Crystal record: Ca3Mg5C16 (Fmmm)

Ca3Mg5C16 was modelled from MgC2 (P42/mnm) by replacing 37.5% of the Mg by Ca in an ordered pattern.

We optimised the atoms and lattice with plane-wave HSE06 in VASP, keeping the symmetry. We then ran GLLB-SC (GPAW) on the result. For comparison we relaxed it with r2SCAN (VASP) and the machine-learned potential PET-OMAD-S.

Computing times, on virtual CPUs of a shared Intel Xeon server
Method | k-points | One run
HSE06 (VASP) | 2×2×2 | not given
r2SCAN (VASP) | 4×4×4 | not given
GLLB-SC (GPAW) | 4×4×4 | 8 min on 2 CPUs
mTASK (VASP) | 4×4×4 | not given
r2SCAN0 (VASP) | 2×2×2 | not given
PET-OMAD-S | n/a | under 1 s on 1 CPU
One run is the wall time to compute the 24-atom cell from scratch, at fixed geometry with those k-points, plus any analysis of its bands, orbitals and charges, which differs between methods. Semilocal runs correct the energies, forces and stresses of HSE06 (VASP) for a coarse k-mesh, and a single run's time leaves them out.

A machine-learned potential finds that this structure, once disturbed, distorts and gains at least 34 meV per atom. The formation energy's elemental references include diamond-cubic C. The HSE06 k-mesh is coarse, which can put its gap about 0.05 eV off.

data_Ca3Mg5C16
_symmetry_space_group_name_H-M 'Fmmm'
_symmetry_Int_Tables_number 69
_cell_length_a 10.296
_cell_length_b 11.059
_cell_length_c 12.255
_cell_angle_alpha 90
_cell_angle_beta 90
_cell_angle_gamma 90
loop_
_atom_site_label
_atom_site_fract_x
_atom_site_fract_y
_atom_site_fract_z
C1 0 0.247 0.0508
C2 0 0 0.2163
C3 0 0 0.3184
C4 0.2567 0.0562 0
C5 0.25 0.1938 0.25
Ca1 0 0.25 0.25
Ca2 0 0 0
Mg1 0 0 0.5
Mg2 0.25 0.25 0
Mg3 0.25 0 0.25

At 0 K, PET-OMAD-S finds it unstable against strain. In HSE06 it is unstable against its elements.

Property | Method and value
Band gap (eV) | HSE06 gives 3.26, r2SCAN gives 2.27, GLLB-SC gives 3.98
Formation energy (eV/atom) | HSE06 gives 0.246, r2SCAN gives 0.098, PET-OMAD-S gives 0.359
Volume per atom (Å³) | HSE06 gives 14.54, r2SCAN gives 14.52, PET-OMAD-S gives 14.28
Harmonic-mean electron mass (m_e) | r2SCAN gives 0.471
Harmonic-mean hole mass (m_e) | r2SCAN gives 1.45

In HSE06 the gap is indirect; the valence edge is mainly C p; the conduction edge is mainly C p and Ca d.